Crystal record: LaAuSi (P63mc)

This crystal was built from LaAuGe (P63mc) by replacing Ge by Si.

PBEsol: plane-wave DFT (our DFT code), gave the structure
r2SCAN: meta-GGA DFT (VASP), at the PBEsol geometry

Computing times, on virtual CPUs of a shared Intel Xeon (Granite Rapids) server
Method | k-points | One run
PBEsol (our DFT code) | 9×9×5 | 50 s on 1 CPU
r2SCAN (VASP) | 9×9×5 | not given
One run is the wall time to compute the 6-atom cell from scratch, at fixed geometry with those k-points, plus any analysis of its bands, orbitals and charges, which differs between methods.

The density of states is a broadened average over interpolated bands, and can be 20% or more from the value at the Fermi level itself.

The crystal is hexagonal (P63mc). Its primitive cell in extended XYZ format, in Å:
6
Lattice="4.3355 0 0 -2.1678 3.7547 0 0 0 8.3326" pbc="T T T"
Si 0 2.503 6.416
Si 2.168 1.252 2.25
La 0 0 0.093
La 0 0 4.259
Au 2.168 1.252 6.298
Au 0 2.503 2.132

Formation energy (eV/atom): PBEsol gives −0.879
Volume per atom (Å³): PBEsol gives 22.61
Bulk modulus (GPa): PBEsol gives 95
Density of states at E_F (states/eV per atom): PBEsol gives 0.52, r2SCAN gives 0.40
Shear modulus (GPa): PBEsol gives 43
Debye temperature from elasticity (K): PBEsol gives 258
Highest phonon at Γ (cm⁻¹): PBEsol gives 288

It has no band gap in PBEsol.

At 0 K, PBEsol finds no imaginary vibration at the zone centre. The machine-learned potential SevenNet-l3i5 relaxes the crystal into a higher symmetry, or very nearly so.